Relaxed structures: KLaSn2O6

Biaxial strain was applied to KLaSn2O6 in the (001) plane. Positive strain is tensile. Indices refer to the conventional cell of the ordered crystal (P4/mmm). The atoms and the rest of the lattice relaxed, so that the only stress is the imposed one.

KLaSn2O6 (P4/mmm), +0.5% biaxial strain in the (001) plane, relaxed in PBE (VASP):
{"group": "P4/mmm", "cell": {"a": 4.118, "c": 8.242}, "sites": [["K", "1a", 0, 0, 0], ["La", "1b", 0, 0, 0.5], ["O", "1c", 0.5, 0.5, 0], ["O", "1d", 0.5, 0.5, 0.5], ["O", "4i", 0, 0.5, 0.2844], ["Sn", "2h", 0.5, 0.5, 0.2467]]}

KLaSn2O6 (P4/mmm), +1% biaxial strain in the (001) plane, relaxed in PBE (VASP):
{"group": "P4/mmm", "cell": {"a": 4.139, "c": 8.218}, "sites": [["K", "1a", 0, 0, 0], ["La", "1b", 0, 0, 0.5], ["O", "1c", 0.5, 0.5, 0], ["O", "1d", 0.5, 0.5, 0.5], ["O", "4i", 0, 0.5, 0.2846], ["Sn", "2h", 0.5, 0.5, 0.2471]]}

KLaSn2O6 (P4/mmm), +1.5% biaxial strain in the (001) plane, relaxed in PBE (VASP):
{"group": "P4/mmm", "cell": {"a": 4.159, "c": 8.196}, "sites": [["K", "1a", 0, 0, 0], ["La", "1b", 0, 0, 0.5], ["O", "1c", 0.5, 0.5, 0], ["O", "1d", 0.5, 0.5, 0.5], ["O", "4i", 0, 0.5, 0.2848], ["Sn", "2h", 0.5, 0.5, 0.2474]]}

KLaSn2O6 (P4/mmm), +1.5% biaxial strain in the (001) plane, other dimensions held, relaxed in PBE (VASP):
{"group": "P4/mmm", "cell": {"a": 4.159, "c": 8.267}, "sites": [["K", "1a", 0, 0, 0], ["La", "1b", 0, 0, 0.5], ["O", "1c", 0.5, 0.5, 0], ["O", "1d", 0.5, 0.5, 0.5], ["O", "4i", 0, 0.5, 0.2853], ["Sn", "2h", 0.5, 0.5, 0.2474]]}
